Orthorhombic In3GaP3Sb from first principles

The starting structure is that of InP (F-43m), with 1/4 of the In replaced by Ga and 1/4 of the P replaced by Sb in one ordered arrangement.

How was it computed?
VASP relaxed the cell in PBEsol, with PBE PAW potentials (P, Ga_d, In_d, Sb), a 450 eV cutoff, Gaussian smearing of 0.1 eV. That geometry also served for r2SCAN (VASP). A copy was also relaxed with the machine-learned potential PET-MAD-S 1.6.

Computing times, on virtual CPUs of a shared server
Method | k-points | One run
PBEsol (VASP) | 9×5×7 | 5.4 min on 1 CPU
r2SCAN (VASP) | 9×5×7 | 4.4 min on 4 CPUs
PET-MAD-S 1.6 | n/a | under 1 s on 1 CPU
One run is the wall time to compute the 8-atom cell from scratch, at fixed geometry with those k-points, plus any analysis of its bands, orbitals and charges, which differs between methods.

The formation energy's elemental references include orthorhombic P.

Where are the atoms?
The crystal is orthorhombic (Pmm2). Its primitive cell in extended XYZ format, in Å:
8
Lattice="4.1758 0 0 0 8.4098 0 0 0 5.9048" pbc="T T T"
P 0 6.108 1.408
P 0 2.301 1.408
P 2.088 4.205 4.602
Ga 0 4.205 5.862
In 0 0 0.226
In 2.088 6.07 2.882
In 2.088 2.34 2.882
Sb 2.088 0 4.35

Ga has 4 P at 2.39 to 2.44 Å.

What is known of its stability?
At 0 K, PET-MAD-S 1.6 finds no imaginary vibration in a supercell of 32 atoms.

What does the calculation predict?
Method | Band gap (eV) | Formation energy (eV/atom) | Volume per atom (Å³) | Bulk modulus (GPa)
PBEsol | 0.00 | −0.160 | 25.92 | n/a
PET-MAD-S 1.6 | n/a | −0.306 | 26.17 | 60
r2SCAN | 0.22 | n/a | n/a | n/a

It has no band gap in PBEsol. The tight-binding model GFN1-xTB has no result, as it failed a test of convergence.